Computed properties of Co2Ni (Cmcm)

Co2Ni was derived from Co2Pt (Cmcm) by replacing Pt by Ni.

We optimised the atoms and lattice with plane-wave r2SCAN in our DFT code, keeping the symmetry. For comparison we relaxed it with the hybrid HSE06 (our DFT code) and PBEsol (our DFT code).

Computing times, on virtual CPUs of a shared AMD EPYC server
Method | k-points | One run
r2SCAN (our DFT code) | 9×9×9 | 91 s on 1 CPU
PBEsol (our DFT code) | 9×9×9 | 53 s on 1 CPU
r2SCAN+rVV10 (our DFT code) | 9×9×9 | 48 s on 1 CPU
HSE06 (our DFT code) | 7×7×7 | 44 s on 8 CPUs
HSE12s (our DFT code) | 7×7×7 | 84 s on 8 CPUs
RPA@PBEsol (VASP) | n/a | not given
PBEsol+DMFT (w2dynamics) | 10×10×10 | not given
One run is the wall time to compute the 6-atom cell from scratch, at fixed geometry with those k-points, plus any analysis of its bands, orbitals and charges, which differs between methods. The RPA's time for a cell covers about twenty starts of its program, on the primitive cell and several k-meshes, which count as one run. DMFT's k-points and times are for primitive cells, which can have fewer atoms, and one run covers its bands and all the iterations of its loop.

r2SCAN tends to overstate a metal's moments. HSE06 tends to make a metal's bands too wide and its moments too large, so a GGA is often nearer to measurement. Bulk Co2Ni was computed with parallel spins. At its relaxed geometry under PBEsol, the lower of two antiparallel starts ends about 120 meV per magnetic atom higher, and no other order was tried.

data_Co2Ni
_symmetry_space_group_name_H-M 'Cmcm'
_symmetry_Int_Tables_number 63
_cell_length_a 7.403
_cell_length_b 4.304
_cell_length_c 3.987
_cell_angle_alpha 90
_cell_angle_beta 90
_cell_angle_gamma 90
loop_
_atom_site_label
_atom_site_fract_x
_atom_site_fract_y
_atom_site_fract_z
Co1 0.1674 0.1625 0.25
Ni1 0 0.6606 0.25

Property | Method and value
Formation energy (eV/atom) | r2SCAN gives −0.028, HSE06 gives −0.114, PBEsol gives −0.017
Spin moment per atom (μB) | r2SCAN gives 1.43, HSE06 gives 1.62, PBEsol gives 1.28
Volume per atom (Å³) | r2SCAN gives 10.59, HSE06 gives 11.72, PBEsol gives 10.37
Bulk modulus (GPa) | PBEsol gives 242

It has no band gap in r2SCAN, and the states at the Fermi level are mainly Co d and Ni d. It has none in HSE06 or HSE12s either. The machine-learned potential PET-OMat-S disagrees on the bulk modulus, giving 158 GPa. The force field EAM disagrees on the bulk modulus, giving 179 GPa. Dynamical mean-field theory (PBEsol+DMFT in w2dynamics; U = 7.3 eV and J = 0.88 eV on Co d; U = 8.5 eV and J = 0.93 eV on Ni d) describes the paramagnet at 600 K. Such results depend on U and J. The paramagnet is a Fermi liquid. It has a mass enhancement of 2.4 and unscreened d moments of up to 0.9 μB.

A sample of this composition has been made, with a cell that fits Fm-3m (Nesterov et al., 2022).

At 0 K, r2SCAN finds no imaginary vibration at the zone centre. The RPA's numerical error is about 5 meV per atom in a crystal with a clear gap and 15 in one without (40 in a magnetic metal), or at times three times that, so it doesn't resolve smaller differences. Its formation energies count from magnetic elements whose own energies can be 0.1 to 0.2 eV per atom off. In RPA@PBEsol (VASP), at the r2SCAN geometry and so with some strain energy, this crystal's formation energy from the elements is −0.044 eV/atom.